Relaxed structures: GeC

Biaxial strain was applied to GeC in the (001) plane. Positive strain is tensile. The atoms and the rest of the lattice relaxed, so that the only stress is the imposed one.

GeC (F-43m), +1% biaxial strain in the (001) plane, relaxed in PBEsol (VASP):
{"group": "I-4m2", "cell": {"a": 3.259, "c": 4.532}, "sites": [["C", "2a", 0, 0, 0], ["Ge", "2d", 0, 0.5, 0.75]]}

GeC (F-43m), +1% biaxial strain in the (001) plane, relaxed in LDA (SIESTA):
{"group": "I-4m2", "cell": {"a": 3.256, "c": 4.528}, "sites": [["C", "2a", 0, 0, 0], ["Ge", "2c", 0, 0.5, 0.25]]}

GeC (F-43m), +2% biaxial strain in the (001) plane, relaxed in PBEsol (VASP):
{"group": "I-4m2", "cell": {"a": 3.292, "c": 4.499}, "sites": [["C", "2a", 0, 0, 0], ["Ge", "2d", 0, 0.5, 0.75]]}

GeC (F-43m), +2% biaxial strain in the (001) plane, relaxed in LDA (SIESTA):
{"group": "I-4m2", "cell": {"a": 3.288, "c": 4.496}, "sites": [["C", "2a", 0, 0, 0], ["Ge", "2c", 0, 0.5, 0.25]]}

GeC (F-43m), +3% biaxial strain in the (001) plane, relaxed in PBEsol (VASP):
{"group": "I-4m2", "cell": {"a": 3.324, "c": 4.466}, "sites": [["C", "2a", 0, 0, 0], ["Ge", "2d", 0, 0.5, 0.75]]}

GeC (F-43m), +3% biaxial strain in the (001) plane, relaxed in LDA (SIESTA):
{"group": "I-4m2", "cell": {"a": 3.32, "c": 4.463}, "sites": [["C", "2a", 0, 0, 0], ["Ge", "2c", 0, 0.5, 0.25]]}

GeC (F-43m), +3% biaxial strain in the (001) plane, other dimensions held, relaxed in PBEsol (VASP):
{"group": "I-4m2", "cell": {"a": 3.324, "c": 4.564}, "sites": [["C", "2a", 0, 0, 0], ["Ge", "2d", 0, 0.5, 0.75]]}

GeC (F-43m), +3% biaxial strain in the (001) plane, other dimensions held, relaxed in LDA (SIESTA):
{"group": "I-4m2", "cell": {"a": 3.32, "c": 4.559}, "sites": [["C", "2a", 0, 0, 0], ["Ge", "2c", 0, 0.5, 0.25]]}
